Relaxed structures: CaCuP

In CaCuP, one Cu atom in 8 was replaced by Mg or Pb. All runs used one cell of 24 atoms, in which the atoms and the lattice relaxed.

Mg substituting for Cu in CaCuP (P63/mmc), 1 in 8, relaxed in r2SCAN (VASP):
{"group": "P-6m2", "cell": {"a": 8.07, "c": 8.031}, "sites": [["Ca", "2h", "1/3", "2/3", 0.2531], ["Ca", "6n", 0.3228, 0.1614, 0.2573], ["Cu", "1b", 0, 0, 0.5], ["Cu", "3j", 0.1651, 0.3302, 0], ["Cu", "3k", 0.5004, 0.0008, 0.5], ["Mg", "1e", "2/3", "1/3", 0], ["P", "1a", 0, 0, 0], ["P", "1f", "2/3", "1/3", 0.5], ["P", "3j", 0.0122, 0.5061, 0], ["P", "3k", 0.1671, 0.3343, 0.5]]}

Mg substituting for Cu in CaCuP (P63/mmc), 1 in 8, relaxed in PBEsol (VASP):
{"group": "P-6m2", "cell": {"a": 8.027, "c": 7.907}, "sites": [["Ca", "2i", "2/3", "1/3", 0.2536], ["Ca", "6n", 0.1719, 0.3438, 0.257], ["Cu", "1d", "1/3", "2/3", 0.5], ["Cu", "3j", 0.0034, 0.5017, 0], ["Cu", "3k", 0.3324, 0.1662, 0.5], ["Mg", "1a", 0, 0, 0], ["P", "1b", 0, 0, 0.5], ["P", "1c", "1/3", "2/3", 0], ["P", "3j", 0.3472, 0.1736, 0], ["P", "3k", 0.5005, 0.001, 0.5]]}

Pb substituting for Cu in CaCuP (P63/mmc), 1 in 8, relaxed in r2SCAN (VASP):
{"group": "P3m1", "cell": {"a": 8.092, "c": 8.225}, "sites": [["Ca", "1a", 0, 0, 0.5217], ["Ca", "1a", 0, 0, 0.9962], ["Ca", "3d", 0.002, 0.501, 0.5018], ["Ca", "3d", 0.5074, 0.0147, 0.9819], ["Cu", "1c", "2/3", "1/3", 0.7399], ["Cu", "3d", 0.168, 0.336, 0.7481], ["Cu", "3d", 0.3397, 0.1698, 0.2512], ["P", "1b", "1/3", "2/3", 0.7343], ["P", "1c", "2/3", "1/3", 0.2425], ["P", "3d", 0.1485, 0.297, 0.2716], ["P", "3d", 0.3332, 0.1666, 0.7507], ["Pb", "1b", "1/3", "2/3", 0.2052]]}

Pb substituting for Cu in CaCuP (P63/mmc), 1 in 8, relaxed in PBEsol (VASP):
{"group": "P3m1", "cell": {"a": 8.032, "c": 8.124}, "sites": [["Ca", "1c", "2/3", "1/3", 0.5225], ["Ca", "1c", "2/3", "1/3", 0.9963], ["Ca", "3d", 0.166, 0.332, 0.5019], ["Ca", "3d", 0.1751, 0.3503, 0.9816], ["Cu", "1b", "1/3", "2/3", 0.7392], ["Cu", "3d", 0.0066, 0.5033, 0.2506], ["Cu", "3d", 0.3307, 0.1653, 0.7484], ["P", "1a", 0, 0, 0.735], ["P", "1b", "1/3", "2/3", 0.2419], ["P", "3d", 0.3687, 0.1844, 0.2735], ["P", "3d", 0.5002, 0.0004, 0.7503], ["Pb", "1a", 0, 0, 0.2018]]}
